Relaxed structures: Ca2LaNbO6

In Ca2LaNbO6, one Nb atom in 4 was replaced by Hf or Ta. All runs used one cell of 40 atoms, in which the atoms and the lattice relaxed.

Hf substituting for Nb in Ca2LaNbO6 (R3), 1 in 4, spin-polarized, relaxed in r2SCAN:
{"group": "R3", "cell": {"a": 11.568, "c": 14.999}, "sites": [["Ca", "3a", 0, 0, 0.0012], ["Ca", "3a", 0, 0, 0.4944], ["Ca", "9b", 0.0009, 0.5009, 0.0008], ["Ca", "9b", 0.167, 0.8325, 0.8292], ["Hf", "3a", 0, 0, 0.7122], ["La", "3a", 0, 0, 0.2249], ["La", "9b", 0.1665, 0.8304, 0.557], ["Nb", "9b", 0.1661, 0.3335, 0.0442], ["O", "9b", 0.0018, 0.6349, 0.6181], ["O", "9b", 0.0021, 0.1375, 0.6148], ["O", "9b", 0.0291, 0.3543, 0.1049], ["O", "9b", 0.0309, 0.8559, 0.1056], ["O", "9b", 0.0311, 0.1999, 0.9513], ["O", "9b", 0.147, 0.6762, 0.1051], ["O", "9b", 0.1686, 0.1451, 0.7747], ["O", "9b", 0.1693, 0.4696, 0.9513]]}

Hf substituting for Nb in Ca2LaNbO6 (R3), 1 in 4, spin-polarized, relaxed in PBEsol:
{"group": "R3", "cell": {"a": 11.504, "c": 14.889}, "sites": [["Ca", "3a", 0, 0, 0.0005], ["Ca", "3a", 0, 0, 0.4945], ["Ca", "9b", 0.0007, 0.5008, 0.0004], ["Ca", "9b", 0.1668, 0.8327, 0.829], ["Hf", "3a", 0, 0, 0.7122], ["La", "3a", 0, 0, 0.224], ["La", "9b", 0.1662, 0.8308, 0.5565], ["Nb", "9b", 0.1661, 0.3335, 0.0442], ["O", "9b", 0.0019, 0.6349, 0.6178], ["O", "9b", 0.0019, 0.1377, 0.6145], ["O", "9b", 0.0292, 0.3553, 0.1056], ["O", "9b", 0.0305, 0.8566, 0.1061], ["O", "9b", 0.0308, 0.2, 0.9512], ["O", "9b", 0.1459, 0.6751, 0.1056], ["O", "9b", 0.1696, 0.4698, 0.9511], ["O", "9b", 0.1697, 0.1451, 0.7752]]}

Ta substituting for Nb in Ca2LaNbO6 (R3), 1 in 4, relaxed in r2SCAN:
{"group": "R3", "cell": {"a": 11.541, "c": 14.967}, "sites": [["Ca", "3a", 0, 0, 0.0004], ["Ca", "3a", 0, 0, 0.4954], ["Ca", "9b", 0.0002, 0.5001, 0.4958], ["Ca", "9b", 0.1666, 0.3333, 0.3338], ["La", "3a", 0, 0, 0.2243], ["La", "9b", 0.1668, 0.8327, 0.5575], ["Nb", "9b", 0.1667, 0.3334, 0.0438], ["O", "9b", 0.0021, 0.6358, 0.6177], ["O", "9b", 0.003, 0.136, 0.6182], ["O", "9b", 0.0296, 0.8548, 0.1054], ["O", "9b", 0.0299, 0.355, 0.1056], ["O", "9b", 0.0308, 0.1998, 0.9512], ["O", "9b", 0.1452, 0.6747, 0.1054], ["O", "9b", 0.1584, 0.1369, 0.7724], ["O", "9b", 0.169, 0.4693, 0.9511], ["Ta", "3a", 0, 0, 0.7095]]}

Ta substituting for Nb in Ca2LaNbO6 (R3), 1 in 4, relaxed in PBEsol:
{"group": "R3", "cell": {"a": 11.482, "c": 14.86}, "sites": [["Ca", "3a", 0, 0, 0.4951], ["Ca", "3a", 0, 0, 0.9998], ["Ca", "9b", 0.0001, 0.5, 0.4957], ["Ca", "9b", 0.0002, 0.5001, 0.9999], ["La", "3a", 0, 0, 0.2236], ["La", "9b", 0.1667, 0.8328, 0.5568], ["Nb", "9b", 0.1667, 0.3334, 0.0438], ["O", "9b", 0.0023, 0.636, 0.6176], ["O", "9b", 0.0028, 0.1362, 0.6179], ["O", "9b", 0.0297, 0.8558, 0.106], ["O", "9b", 0.0299, 0.356, 0.1062], ["O", "9b", 0.0306, 0.1998, 0.9511], ["O", "9b", 0.1442, 0.6738, 0.1061], ["O", "9b", 0.1595, 0.1372, 0.773], ["O", "9b", 0.1692, 0.4695, 0.951], ["Ta", "3a", 0, 0, 0.7096]]}
